Crystal record: Pd4Cu5 (Immm)

The starting structure is a calculated one from the Alexandria database (agm005536803).

We optimised the atoms and lattice with plane-wave PBEsol in our DFT code, keeping the symmetry. We then ran HLE17 (VASP) on the result. For comparison we relaxed it with the hybrid HSE06 (our DFT code) and the machine-learned potential MACE-MPA-0.

Computing times, on virtual CPUs of a shared AMD EPYC server
Method | k-points | One run
PBEsol (our DFT code) | 11×11×11 | 2.5 min on 1 CPU
HLE17 (VASP) | 11×11×11 | not given
r2SCAN (our DFT code) | 11×11×11 | 82 s on 2 CPUs
HSE06 (our DFT code) | 10×10×10 | 75 s on 16 CPUs
HSEsol (our DFT code) | 10×10×10 | 73 s on 16 CPUs
MACE-MPA-0 | n/a | under 1 s on 1 CPU
One run is the wall time to compute the 9-atom cell from scratch, at fixed geometry with those k-points, plus any analysis of its bands, orbitals and charges, which differs between methods.

HSE06 tends to make a metal's bands too wide and its moments too large, so a GGA is often nearer to measurement. HLE17 is the meta-GGA TPSS with its exchange raised by a quarter and its correlation halved, for band gaps. The density of states is a broadened average over interpolated bands, and can be 20% or more from the value at the Fermi level itself.

The crystal is orthorhombic (Immm). Its primitive cell in extended XYZ format, in Å:
9
Lattice="2.7087 0 0 -1.3543 4.0265 5.3051 1.3543 -4.0265 5.3051" pbc="T T T"
Cu 0 0 0
Cu 1.354 -1.22 5.305
Cu 1.354 1.22 5.305
Cu 0 0 3.526
Cu 0 0 7.084
Pd 0 2.652 3.622
Pd 2.709 -2.652 6.988
Pd 2.709 -2.652 3.622
Pd 0 2.652 6.988

Formation energy (eV/atom): PBEsol gives −0.083, HSE06 gives −0.165, MACE-MPA-0 gives −0.095
Volume per atom (Å³): PBEsol gives 12.86, HSE06 gives 13.41, MACE-MPA-0 gives 13.64
Bulk modulus (GPa): PBEsol gives 184, MACE-MPA-0 gives 144
Density of states at E_F (states/eV per atom): PBEsol gives 0.51, HSE06 gives 0.24, HLE17 gives 0.25
Shear modulus (GPa): PBEsol gives 58, MACE-MPA-0 gives 49
Debye temperature from elasticity (K): PBEsol gives 334, MACE-MPA-0 gives 309
Highest phonon at Γ (cm⁻¹): PBEsol gives 249, MACE-MPA-0 gives 221

It has no band gap in PBEsol, and the states at the Fermi level are mainly Pd d and Cu d. It has none in HSE06 or HSEsol either.

At 0 K, PBEsol finds no imaginary vibration at the zone centre.